Relaxed structures: VP

In VP, every P atom was replaced by As or Se. Each began in the structure of VP, and the atoms and the lattice relaxed within its symmetry.

VP (P63/mmc), relaxed in PBEsol (Quantum ESPRESSO):
{"group": "P6_3/mmc", "cell": {"a": 3.083, "c": 6.251}, "sites": [["P", "2c", "1/3", "2/3", 0.25], ["V", "2a", 0, 0, 0]]}

VAs (P63/mmc), relaxed in PBEsol (Quantum ESPRESSO):
{"group": "P6_3/mmc", "cell": {"a": 3.222, "c": 6.532}, "sites": [["As", "2c", "1/3", "2/3", 0.25], ["V", "2a", 0, 0, 0]]}

VAs (P63/mmc), relaxed in LDA (CP2K):
{"group": "P6_3/mmc", "cell": {"a": 3.194, "c": 6.474}, "sites": [["As", "2c", "1/3", "2/3", 0.25], ["V", "2a", 0, 0, 0]]}

VSe (P63/mmc), spin-polarized, not the ground state, relaxed in PBEsol (Quantum ESPRESSO):
{"group": "P6_3/mmc", "cell": {"a": 3.646, "c": 5.764}, "sites": [["Se", "2c", "1/3", "2/3", 0.25], ["V", "2a", 0, 0, 0]]}

VAs (P63/mmc), held on the lattice of VP, relaxed in PBEsol (Quantum ESPRESSO):
{"group": "P6_3/mmc", "cell": {"a": 3.083, "c": 6.251}, "sites": [["As", "2c", "1/3", "2/3", 0.25], ["V", "2a", 0, 0, 0]]}

VAs (P63/mmc), held on the lattice of VP, relaxed in PBE (VASP):
{"group": "P6_3/mmc", "cell": {"a": 3.14, "c": 6.263}, "sites": [["As", "2c", "1/3", "2/3", 0.25], ["V", "2a", 0, 0, 0]]}
